Relaxed structures: Zn5S4Te

Films of Zn5S4Te with (100) faces were cut to different thicknesses. Each has the bulk's composition, and bare surfaces. Indices refer to the conventional cell of the ordered crystal (I-4). On the cubic axes of the simpler crystal in which S and Te aren't told apart, (100) is of the type {310}. The in-plane lattice was held at the bulk's, and all atoms relaxed.

Zn5S4Te (I-4), relaxed in r2SCAN+D3(BJ):
{"group": "I-4", "cell": {"a": 8.696, "c": 5.503}, "sites": [["S", "8g", 0.0986, 0.194, 0.7487], ["Te", "2c", 0, 0.5, 0.25], ["Zn", "2a", 0, 0, 0], ["Zn", "8g", 0.1093, 0.714, 0.526]]}

The (100) surface of Zn5S4Te (I-4), 4.3 Å film, relaxed in HSE06:
10
Lattice="5.5695 0 0 0 8.796 0 0 0 16.7173" pbc="T T F"
S 3.843 3.407 6.509
S 1.495 6.169 7.463
Zn 2.895 1.661 7.74
Zn 5.465 2.751 7.802
Te 4.674 0 8.359
Zn 2.74 4.398 8.359
Zn 5.465 6.045 8.915
Zn 2.895 7.135 8.977
S 1.495 2.627 9.254
S 3.843 5.389 10.208

The (100) surface of Zn5S4Te (I-4), 4.3 Å film, relaxed in PBEsol:
10
Lattice="5.4978 0 0 0 8.6829 0 0 0 16.7173" pbc="T T F"
S 3.787 3.365 6.516
S 1.458 6.069 7.414
Zn 2.865 1.659 7.811
Zn 5.389 2.738 7.829
Te 4.654 0 8.359
Zn 2.708 4.341 8.359
Zn 5.389 5.945 8.889
Zn 2.865 7.024 8.906
S 1.458 2.614 9.303
S 3.787 5.318 10.201

The (100) surface of Zn5S4Te (I-4), 4.3 Å film, relaxed in r2SCAN:
10
Lattice="5.5331 0 0 0 8.743 0 0 0 16.7173" pbc="T T F"
S 3.831 3.396 6.516
S 1.48 6.113 7.434
Zn 2.874 1.677 7.771
Zn 5.426 2.743 7.83
Te 4.633 0 8.359
Zn 2.729 4.371 8.359
Zn 5.426 6 8.888
Zn 2.874 7.066 8.947
S 1.48 2.63 9.283
S 3.831 5.347 10.201

The (100) surface of Zn5S4Te (I-4), 4.3 Å film, relaxed in r2SCAN+D3(BJ):
10
Lattice="5.5033 0 0 0 8.6962 0 0 0 16.7173" pbc="T T F"
S 3.809 3.378 6.509
S 1.471 6.079 7.422
Zn 2.85 1.664 7.769
Zn 5.398 2.731 7.83
Te 4.619 0 8.359
Zn 2.72 4.348 8.359
Zn 5.398 5.965 8.888
Zn 2.85 7.032 8.948
S 1.471 2.617 9.295
S 3.809 5.318 10.208

The (100) surface of Zn5S4Te (I-4), 8.7 Å film, relaxed in HSE06:
20
Lattice="5.5695 0 0 0 8.796 0 0 0 21.0591" pbc="T T F"
S 3.975 3.72 6.481
Zn 2.794 7.284 7.264
S 1.208 5.859 7.445
Zn 5.481 2.774 7.665
Te 4.424 0.115 8.082
Zn 2.845 4.364 8.318
S 1.411 2.706 9.342
Zn 0.15 6.861 9.254
Zn 2.745 0.833 10.021
S 4.208 5.282 10.132
S 1.423 7.912 10.927
Zn 5.53 3.565 11.038
S 4.196 1.692 11.717
Zn 2.934 6.333 11.805
Zn 0.06 0.034 12.741
Te 1.639 4.283 12.977
Zn 2.696 1.624 13.394
S 3.992 7.335 13.614
Zn 0.009 5.91 13.795
S 1.19 0.678 14.578

The (100) surface of Zn5S4Te (I-4), 8.7 Å film, relaxed in PBEsol:
20
Lattice="5.4978 0 0 0 8.6829 0 0 0 21.0591" pbc="T T F"
S 3.905 3.744 6.562
Zn 2.831 7.042 7.366
S 1.151 5.725 7.484
Zn 5.431 2.877 7.755
Te 4.367 0.138 8.027
Zn 2.795 4.306 8.433
Zn 0.112 6.803 9.233
S 1.394 2.663 9.411
Zn 2.727 0.781 9.971
S 4.15 5.233 10.169
S 1.401 7.792 10.89
Zn 5.476 3.561 11.088
S 4.143 1.678 11.648
Zn 2.861 6.222 11.826
Zn 0.046 0.035 12.626
Te 1.618 4.203 13.032
Zn 2.682 1.465 13.304
S 3.899 7.299 13.575
Zn 0.082 5.983 13.693
S 1.156 0.597 14.497

The (100) surface of Zn5S4Te (I-4), 8.7 Å film, relaxed in r2SCAN:
20
Lattice="5.5331 0 0 0 8.743 0 0 0 21.0591" pbc="T T F"
S 3.94 3.713 6.518
Zn 2.791 7.187 7.321
S 1.184 5.799 7.472
Zn 5.457 2.823 7.709
Te 4.395 0.123 8.051
Zn 2.829 4.339 8.365
Zn 0.128 6.834 9.25
S 1.406 2.689 9.372
Zn 2.739 0.814 9.998
S 4.18 5.254 10.151
S 1.413 7.86 10.908
Zn 5.506 3.557 11.062
S 4.172 1.683 11.687
Zn 2.894 6.281 11.81
Zn 0.062 0.033 12.694
Te 1.628 4.248 13.008
Zn 2.69 1.548 13.35
S 3.951 7.316 13.587
Zn 0.025 5.927 13.739
S 1.173 0.659 14.541

The (100) surface of Zn5S4Te (I-4), 8.7 Å film, relaxed in r2SCAN+D3(BJ):
20
Lattice="5.5033 0 0 0 8.6962 0 0 0 21.0591" pbc="T T F"
S 3.911 3.708 6.523
Zn 2.791 7.131 7.32
S 1.167 5.763 7.477
Zn 5.433 2.823 7.711
Te 4.375 0.132 8.045
Zn 2.811 4.315 8.382
Zn 0.124 6.804 9.25
S 1.397 2.673 9.381
Zn 2.728 0.806 9.991
S 4.156 5.229 10.155
S 1.405 7.816 10.904
Zn 5.48 3.542 11.068
S 4.149 1.675 11.678
Zn 2.875 6.24 11.81
Zn 0.06 0.033 12.677
Te 1.623 4.216 13.014
Zn 2.681 1.525 13.348
S 3.919 7.282 13.582
Zn 0.039 5.914 13.739
S 1.159 0.64 14.536

The (100) surface of Zn5S4Te (I-4), 13.0 Å film, relaxed in HSE06:
30
Lattice="5.5695 0 0 0 8.796 0 0 0 25.4009" pbc="T T F"
S 3.987 3.727 6.389
Zn 2.767 7.358 7.287
S 1.193 5.916 7.405
Zn 5.439 2.677 7.558
Te 4.419 0.13 8.175
Zn 2.823 4.377 8.199
S 1.411 2.687 9.217
Zn 0.168 6.845 9.272
S 4.166 5.279 10.04
Zn 2.722 0.893 10.103
Zn 5.441 3.47 10.85
S 1.44 7.925 10.969
S 4.196 1.685 11.798
Zn 2.952 6.292 11.776
Zn 0.049 0 12.7
Te 1.421 4.398 12.7
Zn 2.952 2.504 13.625
S 4.196 7.111 13.603
S 1.44 0.871 14.432
Zn 5.441 5.325 14.551
Zn 2.722 7.903 15.298
S 4.166 3.517 15.361
Zn 0.168 1.951 16.129
S 1.411 6.109 16.184
Zn 2.823 4.419 17.202
Te 4.419 8.666 17.226
Zn 5.439 6.119 17.843
S 1.193 2.88 17.996
Zn 2.767 1.438 18.114
S 3.987 5.069 19.012

The (100) surface of Zn5S4Te (I-4), 13.0 Å film, relaxed in PBEsol:
30
Lattice="5.4978 0 0 0 8.6829 0 0 0 25.4009" pbc="T T F"
S 3.95 3.745 6.465
Zn 2.743 7.214 7.427
S 1.138 5.814 7.453
Zn 5.361 2.686 7.65
Te 4.382 0.148 8.219
Zn 2.779 4.337 8.276
S 1.408 2.652 9.269
Zn 0.164 6.763 9.312
Zn 2.696 0.866 10.125
S 4.105 5.217 10.08
Zn 5.365 3.422 10.866
S 1.421 7.818 10.992
S 4.144 1.658 11.802
Zn 2.915 6.217 11.799
Zn 0.052 0 12.7
Te 1.395 4.341 12.7
Zn 2.915 2.466 13.602
S 4.144 7.025 13.599
S 1.421 0.865 14.409
Zn 5.365 5.261 14.535
S 4.105 3.466 15.321
Zn 2.696 7.817 15.276
Zn 0.164 1.92 16.089
S 1.408 6.03 16.132
Zn 2.779 4.346 17.124
Te 4.382 8.535 17.182
Zn 5.361 5.997 17.75
S 1.138 2.869 17.948
Zn 2.743 1.469 17.974
S 3.95 4.938 18.936

The (100) surface of Zn5S4Te (I-4), 13.0 Å film, relaxed in r2SCAN:
30
Lattice="5.5331 0 0 0 8.743 0 0 0 25.4009" pbc="T T F"
S 3.959 3.716 6.428
S 1.171 5.864 7.438
Zn 2.751 7.284 7.356
Zn 5.405 2.688 7.605
Te 4.395 0.134 8.18
Zn 2.806 4.353 8.238
S 1.408 2.669 9.244
Zn 0.162 6.81 9.291
Zn 2.712 0.879 10.11
S 4.137 5.249 10.061
Zn 5.403 3.446 10.86
S 1.432 7.877 10.978
S 4.17 1.67 11.8
Zn 2.932 6.258 11.786
Zn 0.053 0 12.7
Te 1.409 4.371 12.7
Zn 2.932 2.485 13.615
S 4.17 7.073 13.601
S 1.432 0.866 14.423
Zn 5.403 5.297 14.541
S 4.137 3.494 15.339
Zn 2.712 7.864 15.291
Zn 0.162 1.933 16.11
S 1.408 6.074 16.157
Zn 2.806 4.389 17.163
Te 4.395 8.609 17.22
Zn 5.405 6.055 17.796
Zn 2.751 1.459 18.045
S 1.171 2.879 17.963
S 3.959 5.027 18.973

The (100) surface of Zn5S4Te (I-4), 13.0 Å film, relaxed in r2SCAN+D3(BJ):
30
Lattice="5.5033 0 0 0 8.6962 0 0 0 25.4009" pbc="T T F"
S 3.934 3.705 6.438
S 1.153 5.83 7.448
Zn 2.738 7.242 7.369
Zn 5.378 2.677 7.615
Te 4.377 0.14 8.195
Zn 2.79 4.332 8.256
S 1.403 2.655 9.258
Zn 0.163 6.774 9.306
Zn 2.7 0.875 10.118
S 4.111 5.222 10.071
Zn 5.372 3.427 10.866
S 1.425 7.834 10.986
S 4.149 1.659 11.803
Zn 2.918 6.226 11.793
Zn 0.056 0 12.7
Te 1.4 4.348 12.7
Zn 2.918 2.47 13.608
S 4.149 7.037 13.598
S 1.425 0.862 14.415
Zn 5.372 5.269 14.535
S 4.111 3.474 15.33
Zn 2.7 7.821 15.283
Zn 0.163 1.922 16.095
S 1.403 6.041 16.143
Zn 2.79 4.364 17.145
Te 4.377 8.557 17.206
Zn 5.378 6.019 17.786
Zn 2.738 1.454 18.032
S 1.153 2.866 17.952
S 3.934 4.991 18.963

The (100) surface of Zn5S4Te (I-4), 17.4 Å film, relaxed in HSE06:
40
Lattice="5.5695 0 0 0 8.796 0 0 0 29.7426" pbc="T T F"
S 3.981 3.709 6.355
Zn 2.759 7.362 7.259
S 1.19 5.913 7.37
Zn 5.434 2.676 7.539
Te 4.412 0.129 8.152
Zn 2.818 4.369 8.161
S 1.403 2.692 9.2
Zn 0.163 6.841 9.237
S 4.165 5.268 10
Zn 2.712 0.896 10.077
Zn 5.441 3.476 10.842
S 1.436 7.919 10.933
Zn 2.946 6.273 11.726
S 4.178 1.698 11.776
Zn 0.03 0.009 12.649
Te 1.413 4.406 12.706
S 4.203 7.093 13.534
Zn 2.942 2.503 13.62
S 1.41 0.869 14.379
Zn 5.444 5.36 14.573
Zn 2.659 7.833 15.17
S 4.195 3.529 15.364
Zn 0.157 1.895 16.123
S 1.418 6.101 16.209
Te 4.198 8.788 17.037
Zn 2.815 4.389 17.094
S 1.393 2.7 17.967
Zn 0.162 6.921 18.017
S 4.221 5.275 18.809
Zn 2.657 0.922 18.901
Zn 5.497 3.502 19.665
S 1.38 7.926 19.743
S 4.188 1.706 20.543
Zn 2.948 6.353 20.505
Zn 0.034 0.028 21.582
Te 1.628 4.269 21.591
Zn 2.649 1.722 22.204
S 3.974 7.281 22.373
Zn 5.543 5.832 22.483
S 1.196 0.689 23.388

The (100) surface of Zn5S4Te (I-4), 17.4 Å film, relaxed in PBEsol:
40
Lattice="5.4978 0 0 0 8.6829 0 0 0 29.7426" pbc="T T F"
S 3.944 3.735 6.456
S 1.136 5.82 7.444
Zn 2.734 7.229 7.429
Zn 5.359 2.7 7.657
Te 4.375 0.159 8.224
Zn 2.777 4.339 8.265
S 1.401 2.667 9.28
Zn 0.158 6.769 9.302
Zn 2.686 0.877 10.129
S 4.107 5.212 10.065
Zn 5.367 3.434 10.888
S 1.417 7.819 10.983
S 4.122 1.68 11.811
Zn 2.907 6.202 11.772
Zn 0.03 0.016 12.672
Te 1.392 4.352 12.737
Zn 2.908 2.47 13.637
S 4.15 7.01 13.553
S 1.391 0.86 14.382
Zn 5.364 5.295 14.581
Zn 2.615 7.729 15.162
S 4.14 3.481 15.36
Zn 0.16 1.872 16.105
S 1.401 6.014 16.189
Te 4.141 8.672 17.006
Zn 2.779 4.325 17.07
S 1.373 2.661 17.931
Zn 0.158 6.822 17.971
S 4.166 5.205 18.76
Zn 2.618 0.907 18.855
Zn 5.435 3.464 19.614
S 1.358 7.812 19.678
Zn 2.907 6.255 20.44
S 4.15 1.674 20.462
Zn 0.028 0.003 21.478
Te 1.626 4.183 21.518
Zn 2.61 1.641 22.085
Zn 5.483 5.795 22.313
S 3.885 7.204 22.298
S 1.196 0.606 23.287

The (100) surface of Zn5S4Te (I-4), 17.4 Å film, relaxed in r2SCAN:
40
Lattice="5.5331 0 0 0 8.743 0 0 0 29.7426" pbc="T T F"
S 3.954 3.702 6.406
Zn 2.743 7.292 7.341
S 1.168 5.864 7.415
Zn 5.4 2.693 7.598
Te 4.388 0.137 8.171
Zn 2.802 4.349 8.213
S 1.401 2.677 9.24
Zn 0.156 6.808 9.268
S 4.137 5.238 10.033
Zn 2.702 0.885 10.098
Zn 5.405 3.453 10.866
S 1.427 7.873 10.955
Zn 2.925 6.239 11.746
S 4.15 1.686 11.792
Zn 0.032 0.011 12.659
Te 1.403 4.379 12.722
S 4.175 7.053 13.541
Zn 2.926 2.486 13.628
S 1.401 0.864 14.38
Zn 5.404 5.331 14.577
Zn 2.638 7.783 15.165
S 4.167 3.508 15.362
Zn 0.159 1.886 16.114
S 1.409 6.061 16.202
Te 4.17 8.735 17.021
Zn 2.798 4.361 17.084
S 1.383 2.685 17.95
Zn 0.159 6.876 17.997
S 4.193 5.242 18.788
Zn 2.638 0.918 18.876
Zn 5.468 3.487 19.645
S 1.37 7.876 19.71
S 4.167 1.694 20.503
Zn 2.923 6.306 20.475
Zn 0.036 0.022 21.53
Te 1.621 4.234 21.572
Zn 2.634 1.679 22.145
S 3.935 7.251 22.328
Zn 5.509 5.823 22.401
S 1.187 0.669 23.337

The (100) surface of Zn5S4Te (I-4), 17.4 Å film, relaxed in r2SCAN+D3(BJ):
40
Lattice="5.5033 0 0 0 8.6962 0 0 0 29.7426" pbc="T T F"
S 3.929 3.691 6.427
S 1.15 5.831 7.437
Zn 2.73 7.251 7.367
Zn 5.374 2.682 7.62
Te 4.37 0.143 8.198
Zn 2.786 4.328 8.241
S 1.395 2.664 9.266
Zn 0.157 6.773 9.294
Zn 2.689 0.881 10.118
S 4.111 5.211 10.053
Zn 5.375 3.435 10.885
S 1.42 7.83 10.974
S 4.127 1.676 11.806
Zn 2.91 6.205 11.763
Zn 0.033 0.012 12.668
Te 1.395 4.355 12.734
S 4.154 7.017 13.548
Zn 2.913 2.471 13.635
S 1.393 0.86 14.381
Zn 5.373 5.304 14.581
Zn 2.621 7.74 15.162
S 4.145 3.489 15.361
Zn 0.162 1.877 16.107
S 1.403 6.027 16.195
Te 4.146 8.689 17.009
Zn 2.784 4.337 17.074
S 1.376 2.672 17.936
Zn 0.159 6.839 17.98
S 4.172 5.214 18.769
Zn 2.623 0.913 18.858
Zn 5.441 3.467 19.625
S 1.36 7.834 19.689
Zn 2.909 6.271 20.448
S 4.147 1.684 20.477
Zn 0.035 0.02 21.501
Te 1.618 4.205 21.545
Zn 2.622 1.666 22.123
S 3.902 7.214 22.306
Zn 5.481 5.793 22.376
S 1.177 0.657 23.315
